Crystal record: BaCr2Ta2O9 (Cmc21)

The starting structure is that of SrBi2Nb2O9 (Cmc21), with Bi replaced by Cr, Nb replaced by Ta, and Sr replaced by Ba.

VASP relaxed the atoms and the lattice in PBE+U, with PBE PAW potentials (O, Cr_pv, Ba_sv_GW, Ta_pv), a 520 eV cutoff, Gaussian smearing of 0.05 eV, U = 3.7 eV on Cr d and 4×4×4 k-points along the computed cell's own vectors. r2SCAN was run once at that geometry, with no U, from the same starting spins. Its potential for Cr has the 3p shell in the core. The spins are collinear and spin–orbit coupling is left out, so no moment has an orbital part. An atom's moment is the part within a sphere round it, so the atoms' moments needn't add up to the cell's. In a test, such moments on V to Ni lay typically 0.2 to 0.4 μB from measured ordered moments. In a test, a search of spin orders like the one below ended with antiparallel spins for three in four known antiferromagnets, and with parallel ones for seven in eight ferromagnets.

Computing times, on virtual CPUs of a shared server
Method | k-points | Work | Runs | Total CPU time
PBE+U (VASP) | 4×4×4 | 1 cell of 28 atoms, relaxed | 5 | 5 h
r2SCAN (VASP) | 4×4×4 | 1 cell of 28 atoms, fixed geometry | 1 | 2.1 h
A total includes any relaxation, mostly from another method's geometry, and further runs for band edges, spin states, other properties or references, whose cells and meshes can differ.

The atoms moved far, or the cell changed much in shape, as it relaxed. So its bonds may not be those of the starting structure. The PBE+U formation energy is against the pure elements, each relaxed by the same method but with no U on Cr. It includes the fitted corrections of Wang et al. (2021) that the Materials Project uses: −0.687 eV for each O and −1.999 eV for each Cr. In a test on known compounds, such values lay typically 0.05 eV per atom from measured enthalpies, and over 0.18 in one case of ten. It doesn't show whether the crystal is stable against other compounds.

Net spin moment of the 28-atom cell: PBE+U gives 12.00 μB, r2SCAN gives 12.01 μB
Formation energy: PBE+U gives −2.920 eV/atom
Volume: PBE+U gives 13.66 Å³ per atom

In PBE+U the state given has parallel spins, and a gap at the computed k-points. Its spins started with sizes of 4 μB on Cr. The crystal was first relaxed from a start with parallel spins, and two other patterns of signs were then tried at that geometry. The first state is the one given. The nearest other had antiparallel spins that cancel, and lay 16 meV per atom of Cr above it. An order that wasn't tried may lie lower. The relaxation kept the symmetry of the atoms and their starting spins. Any distortions of under 0.02 Å were then averaged out.

The crystal is orthorhombic, Cmc21 (No. 36), with a = 24.476 Å, b = 5.607 Å, c = 5.575 Å. These and the sites are of the conventional cell, and the computed one has 28 atoms.

Element | Site | Position | Spin moment in PBE+U (μB) | Spin moment in r2SCAN (μB)
O | 8b | 0.0728, 0.4984, 0.1823 | 0.00 | 0.00
O | 8b | 0.0911, 0.0030, 0.6811 | 0.00 | 0.00
O | 8b | 0.2417, 0.3398, 0.3069 | −0.09 | −0.05
O | 4a | 0, 0.2214, 0.9323 | 0.00 | 0.00
O | 8b | 0.3367, 0.1298, 0.4260 | −0.02 | −0.01
Cr | 8b | 0.2875, 0.1031, 0.1313 | 2.99 | 2.93
Ba | 4a | 0, 0.2453, 0.4344 | 0.00 | 0.00
Ta | 8b | 0.4107, 0.2433, 0.4360 | 0.01 | 0.02